Computed properties of TaWS3Se (C2/m)

The starting structure is that of WS2 (P6_3/mmc), with 1/2 of the W replaced by Ta and 1/4 of the S replaced by Se in one ordered arrangement.

How was it computed?
VASP relaxed the cell in PBE+D3(BJ), with PBE PAW potentials (S, Se, Ta_pv, W_sv), a 450 eV cutoff, Gaussian smearing of 0.1 eV. A copy was also relaxed with r2SCAN+rVV10 (VASP).

Computing times, on virtual CPUs of a shared server
Method | k-points | One run
PBE+D3(BJ) (VASP) | 9×6×9 | 4.1 min on 4 CPUs
r2SCAN+rVV10 (VASP) | 9×6×9 | 5.4 min on 16 CPUs
One run is the wall time to compute the 12-atom cell from scratch, at fixed geometry with those k-points, plus any analysis of its bands, orbitals and charges, which differs between methods.

The density of states is a broadened average over interpolated bands, and can be 20% or more from the value at the Fermi level itself. The orbitals' densities at the program's own Fermi level add up to more than the PBE+D3(BJ) density of states. Two such values in three are over 10% too low, and some by half. The formation energy's elemental references include the S8 molecule.

Where are the atoms?
The crystal is monoclinic (C2/m). Its primitive cell in fractional coordinates:
a, b, c = 3.263, 5.654, 12.654 Å; α, β, γ = 103.37°, 97.41°, 90°
S 0.5582 0.8873 0.1165
S 0.9411 0.6012 0.8823
S 0.6852 0.0203 0.3703
S 0.3148 0.9797 0.6297
S 0.0589 0.3988 0.1177
S 0.4418 0.1127 0.8835
Se 0.8073 0.4634 0.6146
Se 0.1927 0.5366 0.3854
Ta 0.6215 0.2907 0.243
Ta 0.3785 0.7093 0.757
W 0.8781 0.2052 0.7563
W 0.1219 0.7948 0.2437

What does the calculation predict?
Property | Method and value
Formation energy (eV/atom) | PBE+D3(BJ) gives −0.944, r2SCAN+rVV10 gives −1.006
Volume per atom (Å³) | PBE+D3(BJ) gives 18.76, r2SCAN+rVV10 gives 19.55
Density of states within 0.4 eV of E_F (states/eV per atom) | PBE+D3(BJ) gives 0.44, r2SCAN+rVV10 gives 0.41

It has no band gap in PBE+D3(BJ), and the states at the Fermi level are mainly W d and Ta d.